Relaxed structures: Zr2MoRh3

One point defect at a time was put into Zr2MoRh3: Zr vacancy; Rh vacancy. The perfect cell has 24 atoms. Its lattice was held, and the atoms relaxed.

A neutral Zr vacancy in Zr2MoRh3 (R-3m), 24-atom cell, relaxed in PBE (VASP):
{"group": "R3m", "cell": {"a": 10.686, "c": 12.408}, "sites": [["Mo", "3a", 0, 0, 0.9979], ["Mo", "9b", 0.0051, 0.5026, 0.0019], ["Rh", "9b", "1/12", 0.1667, 0.164], ["Rh", "9b", 0.165, 0.0825, 0.8326], ["Rh", "18c", 0.0012, 0.2537, 0.503], ["Zr", "3a", 0, 0, 0.595], ["Zr", "9b", 0.0066, 0.5033, 0.3735], ["Zr", "9b", 0.1746, 0.3493, 0.9669]]}

A neutral Rh vacancy in Zr2MoRh3 (R-3m), 24-atom cell, relaxed in PBE (VASP):
{"group": "C2/m", "cell": {"a": 10.319, "b": 10.686, "c": 7.428, "beta": 92.88}, "sites": [["Mo", "4h", 0, 0.246, 0.5], ["Mo", "4i", 0.2381, 0.5, 0.9988], ["Rh", "2a", 0, 0, 0], ["Rh", "4f", 0.25, 0.25, 0.5], ["Rh", "8j", 0.1207, 0.375, 0.7534], ["Rh", "8j", 0.1258, 0.1244, 0.7526], ["Zr", "4i", 0.1172, 0.5, 0.3678], ["Zr", "4i", 0.1247, 0, 0.3722], ["Zr", "8j", 0.1288, 0.2466, 0.127]]}
